Relaxed structures: K2RuO2F4

In K2RuO2F4, one O atom in 8 was replaced by N or Cl. All runs used one cell of 36 atoms, in which the atoms and the lattice relaxed.

K2RuO2F4 (C2/m), relaxed in r2SCAN+rVV10:
{"group": "C2/m", "cell": {"a": 9.527, "b": 5.866, "c": 4.543, "beta": 91.38}, "sites": [["F", "8j", 0.0939, 0.2472, 0.7849], ["K", "4i", 0.1592, 0.5, 0.2933], ["O", "4i", 0.1366, 0, 0.2515], ["Ru", "2a", 0, 0, 0]]}

N substituting for O in K2RuO2F4 (C2/m), 1 in 8, spin-polarized, relaxed in r2SCAN:
36
Lattice="0.1631 5.9333 -4.6213 -0.1631 5.9333 4.6213 9.6812 0 0.0665" pbc="T T T"
N 1.22 5.933 -3.314
K 6.579 5.933 -3.335
K 8.169 2.951 -1.324
K 3.337 5.933 -1.312
K 8.169 8.916 -1.324
O 8.501 5.933 -1.189
O 3.545 2.945 -1.093
O 3.545 8.921 -1.093
F 5.722 1.568 -0.992
F 5.722 10.299 -0.992
F 0.904 4.436 -0.908
F 5.778 4.445 -0.884
F 0.904 7.431 -0.908
F 5.778 7.422 -0.884
Ru 4.826 3.007 0.04
Ru 4.826 8.859 0.04
Ru 9.636 5.933 0.089
F 8.937 1.607 0.91
F 8.937 10.259 0.91
F 3.855 1.535 1.001
F 3.929 4.445 1.033
F 3.929 7.422 1.033
F 3.855 10.331 1.001
F 8.678 4.523 1.053
O 1.28 5.933 1.104
F 8.678 7.344 1.053
O 6.073 2.84 1.197
O 6.073 9.026 1.197
K 1.528 3.004 1.369
K 1.528 8.863 1.369
K 6.355 5.933 1.525
K 3.298 5.933 3.26
F 0.844 4.588 3.521
F 0.844 7.279 3.521
O 8.033 5.933 3.825
Ru -0.041 5.933 4.562

N substituting for O in K2RuO2F4 (C2/m), 1 in 8, spin-polarized, relaxed in PBEsol:
36
Lattice="0.1974 5.9383 -4.664 -0.1974 5.9383 4.664 9.6881 0 -0.0044" pbc="T T T"
K 6.668 5.938 -3.474
N 1.284 5.938 -3.364
K 8.162 2.948 -1.374
K 8.162 8.929 -1.374
K 3.355 5.938 -1.347
O 8.504 5.938 -1.272
O 3.56 2.964 -1.148
O 3.56 8.912 -1.148
F 5.726 1.566 -1.011
F 5.726 10.31 -1.011
F 5.788 4.435 -0.893
F 0.912 4.456 -0.904
F 0.912 7.42 -0.904
F 5.788 7.442 -0.893
Ru 4.819 3.001 0.016
Ru 9.639 5.938 0.013
Ru 4.819 8.875 0.016
F 8.952 1.589 0.833
F 8.952 10.287 0.833
F 3.832 1.54 0.954
F 3.918 4.436 1.004
F 8.669 4.529 0.965
F 8.669 7.348 0.965
F 3.918 7.441 1.004
F 3.832 10.336 0.954
O 1.25 5.938 1.137
O 6.061 2.835 1.187
O 6.061 9.042 1.187
K 1.523 3.006 1.366
K 1.523 8.871 1.366
K 6.358 5.938 1.486
K 3.276 5.938 3.268
F 0.824 4.593 3.558
F 0.824 7.283 3.558
O 8.029 5.938 3.768
Ru -0.061 5.938 4.595

N substituting for O in K2RuO2F4 (C2/m), 1 in 8, spin-polarized, relaxed in r2SCAN+rVV10:
36
Lattice="0.151 5.8765 -4.5547 -0.151 5.8765 4.5547 9.5739 0 0.0871" pbc="T T T"
N 1.22 5.877 -3.253
K 6.481 5.877 -3.256
K 8.077 2.923 -1.282
K 3.302 5.877 -1.281
K 8.077 8.83 -1.282
O 8.388 5.877 -1.16
O 3.485 2.92 -1.075
O 3.485 8.833 -1.075
F 5.663 1.54 -0.981
F 5.663 10.213 -0.981
F 0.9 4.375 -0.912
F 5.715 4.418 -0.885
F 5.715 7.335 -0.885
F 0.9 7.378 -0.912
Ru 4.775 2.978 0.048
Ru 4.775 8.775 0.048
Ru 9.537 5.877 0.105
F 8.816 1.589 0.944
F 8.816 10.164 0.944
F 3.82 1.504 1.014
F 3.883 4.415 1.041
F 3.883 7.338 1.041
F 3.82 10.249 1.014
F 8.589 4.462 1.07
O 1.292 5.877 1.095
F 8.589 7.291 1.07
O 6.031 2.829 1.198
O 6.031 8.924 1.198
K 1.511 2.969 1.347
K 1.511 8.784 1.347
K 6.288 5.877 1.497
K 3.26 5.877 3.232
F 0.839 4.526 3.463
F 0.839 7.227 3.463
O 7.936 5.877 3.77
Ru -0.038 5.877 4.502

Cl substituting for O in K2RuO2F4 (C2/m), 1 in 8, spin-polarized, relaxed in r2SCAN:
36
Lattice="0.0868 5.9131 -4.6959 -0.0868 5.9131 4.6959 9.9285 0 0.2326" pbc="T T T"
Cl 1.741 5.913 -3.499
K 6.569 5.913 -3.108
K 8.317 2.992 -1.268
K 8.317 8.834 -1.268
K 3.487 5.913 -1.024
O 8.735 5.913 -1.022
O 3.674 3.02 -0.869
F 0.905 4.408 -0.921
F 5.906 4.391 -0.872
F 0.905 7.418 -0.921
F 5.906 7.435 -0.872
O 3.674 8.806 -0.869
F 5.896 1.515 -0.815
F 5.896 10.311 -0.815
Ru 5.024 2.94 0.185
Ru 9.903 5.913 0.229
Ru 5.024 8.887 0.185
F 8.878 1.389 1.051
O 1.287 5.913 1.102
F 8.878 10.437 1.051
F 4.203 1.52 1.23
F 4.102 4.395 1.223
F 8.961 4.466 1.161
F 4.102 7.431 1.223
F 8.961 7.36 1.161
F 4.203 10.306 1.23
O 6.324 3.085 1.287
O 6.324 8.741 1.287
K 1.632 3.044 1.454
K 6.539 5.913 1.488
K 1.632 8.782 1.454
K 3.443 5.913 3.394
F 0.597 4.518 3.491
F 0.597 7.308 3.491
O 8.234 5.913 3.589
Ru 9.608 5.913 4.683

Cl substituting for O in K2RuO2F4 (C2/m), 1 in 8, spin-polarized, relaxed in PBEsol:
36
Lattice="0.1171 5.9164 -4.7334 -0.1171 5.9164 4.7334 9.9253 0 0.1704" pbc="T T T"
Cl 1.771 5.916 -3.565
K 6.583 5.916 -3.189
K 8.295 2.974 -1.307
K 8.295 8.859 -1.307
O 8.75 5.916 -1.11
K 3.475 5.916 -1.049
O 3.678 3.007 -0.916
F 0.956 4.433 -0.929
F 5.9 4.401 -0.883
F 0.956 7.399 -0.929
F 5.9 7.432 -0.883
O 3.678 8.825 -0.916
F 5.898 1.533 -0.823
F 5.898 10.3 -0.823
Ru 9.924 5.916 0.143
Ru 5.012 2.958 0.167
Ru 5.012 8.875 0.167
F 8.879 1.379 0.989
F 8.879 10.454 0.989
F 8.961 4.47 1.059
O 1.261 5.916 1.141
F 8.961 7.363 1.059
F 4.181 1.538 1.203
F 4.081 4.405 1.188
F 4.081 7.428 1.188
F 4.181 10.295 1.203
O 6.312 3.083 1.281
O 6.312 8.75 1.281
K 6.576 5.916 1.422
K 1.627 3.045 1.464
K 1.627 8.788 1.464
K 3.453 5.916 3.415
F 0.553 4.521 3.517
F 0.553 7.312 3.517
O 8.195 5.916 3.556
Ru 9.578 5.916 4.653

Cl substituting for O in K2RuO2F4 (C2/m), 1 in 8, spin-polarized, relaxed in r2SCAN+rVV10:
36
Lattice="0.0819 5.862 -4.6236 -0.0819 5.862 4.6236 9.8133 0 0.2373" pbc="T T T"
Cl 1.725 5.862 -3.404
K 6.497 5.862 -3.075
K 8.224 2.968 -1.232
K 8.224 8.755 -1.232
K 3.468 5.862 -1.003
O 8.607 5.862 -0.999
O 3.608 2.981 -0.876
F 0.889 4.351 -0.914
F 5.839 4.363 -0.876
F 0.889 7.373 -0.914
F 5.839 7.361 -0.876
O 3.608 8.743 -0.876
F 5.825 1.483 -0.831
F 5.825 10.241 -0.831
Ru 4.962 2.909 0.175
Ru 9.788 5.862 0.241
Ru 4.962 8.815 0.175
F 8.777 1.395 1.068
O 1.296 5.862 1.098
F 8.777 10.329 1.068
F 4.146 1.491 1.222
F 4.052 4.361 1.215
F 8.858 4.411 1.175
F 8.858 7.313 1.175
F 4.052 7.363 1.215
F 4.146 10.233 1.222
O 6.272 3.039 1.267
O 6.272 8.685 1.267
K 1.605 3.012 1.427
K 1.605 8.712 1.427
K 6.452 5.862 1.47
K 3.375 5.862 3.343
F 0.621 4.469 3.445
F 0.621 7.255 3.445
O 8.136 5.862 3.54
Ru 9.511 5.862 4.635

Cl substituting for O in K2RuO2F4 (C2/m), 1 in 8, spin-polarized, relaxed in HSE06:
36
Lattice="0.1072 5.993 -4.8326 -0.1072 5.993 4.8326 10.0778 0 0.1989" pbc="T T T"
Cl 1.786 5.993 -3.714
K 6.67 5.993 -3.156
K 8.425 3.026 -1.33
K 8.425 8.96 -1.33
K 3.487 5.993 -1.06
O 8.915 5.993 -1.1
F 0.92 4.515 -0.966
F 0.92 7.471 -0.966
F 5.996 4.421 -0.851
F 5.996 7.565 -0.851
F 5.988 1.577 -0.758
O 3.789 3.112 -0.842
O 3.789 8.874 -0.842
F 5.988 10.409 -0.758
Ru 5.102 2.987 0.217
Ru 10.053 5.993 0.153
Ru 5.102 8.999 0.217
F 9.02 1.371 0.97
F 9.02 10.615 0.97
F 9.1 4.568 1.082
O 1.265 5.993 1.053
F 9.1 7.418 1.082
F 4.28 1.583 1.248
F 4.159 4.433 1.244
F 4.159 7.553 1.244
F 4.28 10.403 1.248
O 6.369 3.195 1.317
O 6.369 8.791 1.317
K 1.643 3.081 1.508
K 6.675 5.993 1.452
K 1.643 8.905 1.508
K 3.551 5.993 3.464
F 0.542 4.602 3.566
O 8.364 5.993 3.647
F 0.542 7.384 3.566
Ru 9.723 5.993 4.729
